Trigonal In2GaSb3 from first principles

In2GaSb3 was modelled from In2GaAs3 (P3m1; itself made from InAs by substitution) by replacing As by Sb.

Method
VASP relaxed the cell in PBEsol, with PBE PAW potentials (Ga_d, In_d, Sb), a 520 eV cutoff, Gaussian smearing of 0.1 eV. A copy was also relaxed with the machine-learned potential PET-MAD-S 1.6.

Computing times, on virtual CPUs of a shared server
Method | k-points | One run
PBEsol (VASP) | 10×10×4 | 4.1 min on 1 CPU
LAK (VASP) | 10×10×4 | 6.8 min on 6 CPUs
PET-MAD-S 1.6 | n/a | under 1 s on 1 CPU
One run is the wall time to compute the 6-atom cell from scratch, at fixed geometry with those k-points, plus any analysis of its bands, orbitals and charges, which differs between methods.

The density of states is a broadened average over interpolated bands, and can be 20% or more from the value at the Fermi level itself. The orbitals' densities at the program's own Fermi level add up to more than the PBEsol density of states. Two such values in three are over 10% too low, and some by half.

Structure
The crystal is trigonal (P3m1). Its primitive cell in POSCAR format:
In2GaSb3
1.0
4.5163 0 0
-2.2582 3.9113 0
0 0 11.0843
Ga Sb In
1 3 2
Direct
0.6667 0.3333 0.9173
0 0 0.989
0.6667 0.3333 0.678
0.3333 0.6667 0.3342
0.3333 0.6667 0.5879
0 0 0.2437

Stability
At 0 K, local-orbital PBE+D3 in the program CP2K finds no imaginary vibration at the zone centre.

Properties
Property | PBEsol | PET-MAD-S 1.6
Formation energy (eV/atom) | −0.073 | −0.219
Volume per atom (Å³) | 32.63 | 33.02
Bulk modulus (GPa) | n/a | 44
Density of states at E_F (states/eV per atom) | 0.03 | n/a
Shear modulus (GPa) | n/a | 23
Highest phonon at Γ (cm⁻¹) | n/a | 205

It has no band gap in PBEsol.